Relaxed structures: IrPdGe

In IrPdGe, every Ir atom was replaced by Si, Ni, Mo or Ru. Each began in the structure of IrPdGe, and the atoms and the lattice relaxed within its symmetry.

SiPdGe (P4/nmm), unstable to distortion according to a learned potential, relaxed in PBEsol (GPAW):
{"group": "P4/nmm", "origin": 2, "cell": {"a": 3.398, "c": 8.346}, "sites": [["Ge", "2c", 0.25, 0.25, 0.7156], ["Pd", "2c", 0.25, 0.25, 0.4057], ["Si", "2a", 0.25, 0.75, 0]]}

MoPdGe (P4/nmm), unstable to distortion according to a learned potential, relaxed in PBEsol (GPAW):
{"group": "P4/nmm", "origin": 2, "cell": {"a": 3.756, "c": 6.621}, "sites": [["Ge", "2c", 0.25, 0.25, 0.6957], ["Mo", "2a", 0.25, 0.75, 0], ["Pd", "2c", 0.25, 0.25, 0.3144]]}

RuPdGe (P4/nmm), spin-polarized, unstable to distortion according to a learned potential, relaxed in PBEsol (GPAW):
{"group": "P4/nmm", "origin": 2, "cell": {"a": 3.802, "c": 6.238}, "sites": [["Ge", "2c", 0.25, 0.25, 0.7411], ["Pd", "2c", 0.25, 0.25, 0.3511], ["Ru", "2a", 0.25, 0.75, 0]]}

RuPdGe (P4/nmm), spin-polarized, unstable to distortion according to a learned potential, relaxed in r2SCAN (VASP) (doubtful):
{"group": "P4/nmm", "origin": 2, "cell": {"a": 3.8, "c": 6.412}, "sites": [["Ge", "2c", 0.25, 0.25, 0.7423], ["Pd", "2c", 0.25, 0.25, 0.3624], ["Ru", "2a", 0.25, 0.75, 0]]}

NiPdGe (P4/nmm), held on the lattice of IrPdGe, relaxed in PBEsol (GPAW):
{"group": "P4/nmm", "origin": 2, "cell": {"a": 3.836, "c": 6.276}, "sites": [["Ge", "2c", 0.25, 0.25, 0.7593], ["Ni", "2a", 0.25, 0.75, 0], ["Pd", "2c", 0.25, 0.25, 0.3572]]}
